NbSeSH (P3m1)

This crystal was built from TaS2H (R3m) by replacing Ta by Nb, then making a 3 + 3 superlattice of S and Se (0001) planes (on the ordered crystal's own axes).

How was it computed?
We optimised the atoms and lattice with plane-wave r2SCAN+D3(BJ) in our DFT code, keeping the symmetry. For comparison we relaxed it with the hybrid HSE06+D3(BJ) (our DFT code) and rVV10 (our DFT code).

Computing times, on virtual CPUs of a shared AMD EPYC server
Method | k-points | One run
r2SCAN+D3(BJ) (our DFT code) | 9×9×2 | 55 s on 1 CPU
rVV10 (our DFT code) | 9×9×2 | 36 s on 1 CPU
DD-r2SCANH (VASP) | 5×5×1 | not given
HSE06+D3(BJ) (our DFT code) | 5×5×1 | 54 s on 1 CPU
One run is the wall time to compute the 12-atom cell from scratch, at fixed geometry with those k-points, plus any analysis of its bands, orbitals and charges, which differs between methods. One run of DD-r2SCANH (VASP) leaves out the run for its permittivity. Semilocal runs correct the energies, forces and stresses of HSE06+D3(BJ) (our DFT code) for a coarse k-mesh, and a single run's time leaves them out.

The formation energy's elemental references include the S8 molecule. HSE06+D3(BJ) (our DFT code): In tests on layered crystals, this functional made a layer's own lattice about 1% too small, and put the layers about 3% too close. The HSE06+D3(BJ) k-mesh is coarse, which can put its gap about 0.05 eV off.

Where are the atoms?
data_NbSeSH
_symmetry_space_group_name_H-M 'P3m1'
_symmetry_Int_Tables_number 156
_cell_length_a 3.37
_cell_length_b 3.37
_cell_length_c 19.329
_cell_angle_alpha 90
_cell_angle_beta 90
_cell_angle_gamma 120
loop_
_atom_site_label
_atom_site_fract_x
_atom_site_fract_y
_atom_site_fract_z
H1 0 0 0.3296
H2 0.3333 0.6667 0.9968
H3 0.6667 0.3333 0.6727
Se1 0.3333 0.6667 0.2385
S1 0.6667 0.3333 0.9133
Se2 0 0 0.5843
S2 0.6667 0.3333 0.0808
S3 0 0 0.7592
Se3 0.3333 0.6667 0.4212
Nb1 0 0 0.9971
Nb2 0.3333 0.6667 0.6767
Nb3 0.6667 0.3333 0.3299

What is known of its stability?
At 0 K, rVV10 finds no imaginary vibration at the zone centre.

What does the calculation predict?
Property | r2SCAN+D3(BJ) | HSE06+D3(BJ) | rVV10
Band gap (eV) | 1.61 | 1.89 | 1.31
Formation energy (eV/atom) | −0.964 | −0.985 | −0.824
Volume per atom (Å³) | 15.85 | 14.75 | 16.41
Bulk modulus (GPa) | 57 | 72 | 56

In r2SCAN+D3(BJ) the gap is indirect; the valence edge is mainly Se p and S p; the conduction edge is mainly Nb d. mBJ in the program VASP has no result, as it failed a test of convergence.